Relaxed structures: ScAlN2

Shear strain was applied to ScAlN2 between [1-100] and [0001]. The strain is the decrease of the right angle between them, in hundredths of a radian. Only the atoms relaxed in the strained cells.

ScAlN2 (P-6m2), relaxed in LDA (VASP):
{"group": "P-6m2", "cell": {"a": 3.495, "c": 4.302}, "sites": [["Al", "1a", 0, 0, 0], ["N", "1b", 0, 0, 0.5], ["N", "1e", "2/3", "1/3", 0], ["Sc", "1f", "2/3", "1/3", 0.5]]}

ScAlN2 (P-6m2), +1.5% shear strain between [1-100] and [0001], relaxed in LDA (VASP):
{"group": "Cm", "cell": {"a": 6.054, "b": 3.495, "c": 4.303, "beta": 90.86}, "sites": [["Al", "2a", 0.1666, 0.5, 0], ["N", "2a", 0, 0, 0], ["N", "2a", 0.1667, 0.5, 0.5], ["Sc", "2a", 0, 0, 0.5]]}

ScAlN2 (P-6m2), +3% shear strain between [1-100] and [0001], relaxed in LDA (VASP):
{"group": "Cm", "cell": {"a": 6.055, "b": 3.495, "c": 4.303, "beta": 91.72}, "sites": [["Al", "2a", 0.1665, 0.5, 0], ["N", "2a", 0.0001, 0, 0], ["N", "2a", 0.1667, 0.5, 0.5], ["Sc", "2a", 0.0001, 0, 0.5]]}

ScAlN2 (P-6m2), +4.5% shear strain between [1-100] and [0001], relaxed in LDA (VASP):
{"group": "Cm", "cell": {"a": 6.055, "b": 3.495, "c": 4.304, "beta": 92.58}, "sites": [["Al", "2a", 0.1662, 0.5, 0.0001], ["N", "2a", 0.0002, 0, 0], ["N", "2a", 0.1667, 0.5, 0.4999], ["Sc", "2a", 0.0002, 0, 0.5]]}
